Relaxed structures: Pt4Pd3Al

In Pt4Pd3Al, every Al atom was replaced by Si or In. Each began in the structure of Pt4Pd3Al, and the atoms and the lattice relaxed within its symmetry.

Pt4Pd3Al (I4/mmm), relaxed in BEEF-vdW (VASP):
{"group": "I4/mmm", "cell": {"a": 3.962, "c": 15.799}, "sites": [["Al", "2b", 0, 0, 0.5], ["Pd", "2a", 0, 0, 0], ["Pd", "4e", 0, 0, 0.2479], ["Pt", "8g", 0, 0.5, 0.1201]]}

Pt4Pd3Al (I4/mmm), relaxed in r2SCAN+D3(BJ)-ATM+SOC (our DFT code):
{"group": "I4/mmm", "cell": {"a": 3.894, "c": 15.54}, "sites": [["Al", "2b", 0, 0, 0.5], ["Pd", "2a", 0, 0, 0], ["Pd", "4e", 0, 0, 0.2475], ["Pt", "8g", 0, 0.5, 0.1208]]}

Pt4Pd3Al (I4/mmm), relaxed in HSE06 (our DFT code):
{"group": "I4/mmm", "cell": {"a": 3.904, "c": 15.46}, "sites": [["Al", "2b", 0, 0, 0.5], ["Pd", "2a", 0, 0, 0], ["Pd", "4e", 0, 0, 0.2471], ["Pt", "8g", 0, 0.5, 0.1198]]}

Pt4Pd3Al (I4/mmm), relaxed in AM05 (SIESTA):
{"group": "I4/mmm", "cell": {"a": 3.874, "c": 15.414}, "sites": [["Al", "2b", 0, 0, 0.5], ["Pd", "2a", 0, 0, 0], ["Pd", "4e", 0, 0, 0.248], ["Pt", "8g", 0, 0.5, 0.1218]]}

Pt4Pd3Si (I4/mmm), relaxed in PBEsol (our DFT code):
{"group": "I4/mmm", "cell": {"a": 3.92, "c": 15.05}, "sites": [["Pd", "2a", 0, 0, 0], ["Pd", "4e", 0, 0, 0.248], ["Pt", "8g", 0, 0.5, 0.1186], ["Si", "2b", 0, 0, 0.5]]}

Pt4Pd3Si (I4/mmm), relaxed in BEEF-vdW (VASP):
{"group": "I4/mmm", "cell": {"a": 4.007, "c": 15.299}, "sites": [["Pd", "2a", 0, 0, 0], ["Pd", "4e", 0, 0, 0.2481], ["Pt", "8g", 0, 0.5, 0.1173], ["Si", "2b", 0, 0, 0.5]]}

Pt4Pd3Si (I4/mmm), relaxed in r2SCAN+D3(BJ)-ATM+SOC (our DFT code):
{"group": "I4/mmm", "cell": {"a": 3.935, "c": 15.082}, "sites": [["Pd", "2a", 0, 0, 0], ["Pd", "4e", 0, 0, 0.2479], ["Pt", "8g", 0, 0.5, 0.1182], ["Si", "2b", 0, 0, 0.5]]}

Pt4Pd3Si (I4/mmm), relaxed in HSE06 (our DFT code):
{"group": "I4/mmm", "cell": {"a": 3.923, "c": 15.181}, "sites": [["Pd", "2a", 0, 0, 0], ["Pd", "4e", 0, 0, 0.2485], ["Pt", "8g", 0, 0.5, 0.1176], ["Si", "2b", 0, 0, 0.5]]}

Pt4Pd3In (I4/mmm), relaxed in PBEsol (our DFT code):
{"group": "I4/mmm", "cell": {"a": 3.92, "c": 15.904}, "sites": [["In", "2b", 0, 0, 0.5], ["Pd", "2a", 0, 0, 0], ["Pd", "4e", 0, 0, 0.2486], ["Pt", "8g", 0, 0.5, 0.1272]]}

Pt4Pd3In (I4/mmm), relaxed in BEEF-vdW (VASP):
{"group": "I4/mmm", "cell": {"a": 4.001, "c": 16.328}, "sites": [["In", "2b", 0, 0, 0.5], ["Pd", "2a", 0, 0, 0], ["Pd", "4e", 0, 0, 0.2489], ["Pt", "8g", 0, 0.5, 0.1268]]}

Pt4Pd3In (I4/mmm), relaxed in r2SCAN+D3(BJ)-ATM+SOC (our DFT code):
{"group": "I4/mmm", "cell": {"a": 3.931, "c": 16.001}, "sites": [["In", "2b", 0, 0, 0.5], ["Pd", "2a", 0, 0, 0], ["Pd", "4e", 0, 0, 0.2485], ["Pt", "8g", 0, 0.5, 0.127]]}

Pt4Pd3In (I4/mmm), relaxed in HSE06 (our DFT code):
{"group": "I4/mmm", "cell": {"a": 3.944, "c": 15.909}, "sites": [["In", "2b", 0, 0, 0.5], ["Pd", "2a", 0, 0, 0], ["Pd", "4e", 0, 0, 0.2484], ["Pt", "8g", 0, 0.5, 0.1269]]}

Pt4Pd3In (I4/mmm), relaxed in AM05 (SIESTA):
{"group": "I4/mmm", "cell": {"a": 3.909, "c": 15.894}, "sites": [["In", "2b", 0, 0, 0.5], ["Pd", "2a", 0, 0, 0], ["Pd", "4e", 0, 0, 0.2489], ["Pt", "8g", 0, 0.5, 0.1282]]}

Pt4Pd3In (I4/mmm), held on the lattice of Pt4Pd3Al, relaxed in r2SCAN (our DFT code):
{"group": "I4/mmm", "cell": {"a": 3.905, "c": 15.577}, "sites": [["In", "2b", 0, 0, 0.5], ["Pd", "2a", 0, 0, 0], ["Pd", "4e", 0, 0, 0.2487], ["Pt", "8g", 0, 0.5, 0.1267]]}

Pt4Pd3In (I4/mmm), held on the lattice of Pt4Pd3Al, relaxed in PBEsol (our DFT code):
{"group": "I4/mmm", "cell": {"a": 3.884, "c": 15.468}, "sites": [["In", "2b", 0, 0, 0.5], ["Pd", "2a", 0, 0, 0], ["Pd", "4e", 0, 0, 0.2487], ["Pt", "8g", 0, 0.5, 0.127]]}

Pt4Pd3In (I4/mmm), held on the lattice of Pt4Pd3Al, relaxed in BEEF-vdW (VASP):
{"group": "I4/mmm", "cell": {"a": 3.962, "c": 15.8}, "sites": [["In", "2b", 0, 0, 0.5], ["Pd", "2a", 0, 0, 0], ["Pd", "4e", 0, 0, 0.2489], ["Pt", "8g", 0, 0.5, 0.1267]]}

Pt4Pd3In (I4/mmm), held on the lattice of Pt4Pd3Al, relaxed in r2SCAN+D3(BJ)-ATM+SOC (our DFT code):
{"group": "I4/mmm", "cell": {"a": 3.894, "c": 15.541}, "sites": [["In", "2b", 0, 0, 0.5], ["Pd", "2a", 0, 0, 0], ["Pd", "4e", 0, 0, 0.2486], ["Pt", "8g", 0, 0.5, 0.1268]]}

Pt4Pd3In (I4/mmm), held on the lattice of Pt4Pd3Al, relaxed in HSE06 (our DFT code):
{"group": "I4/mmm", "cell": {"a": 3.904, "c": 15.463}, "sites": [["In", "2b", 0, 0, 0.5], ["Pd", "2a", 0, 0, 0], ["Pd", "4e", 0, 0, 0.2485], ["Pt", "8g", 0, 0.5, 0.1267]]}
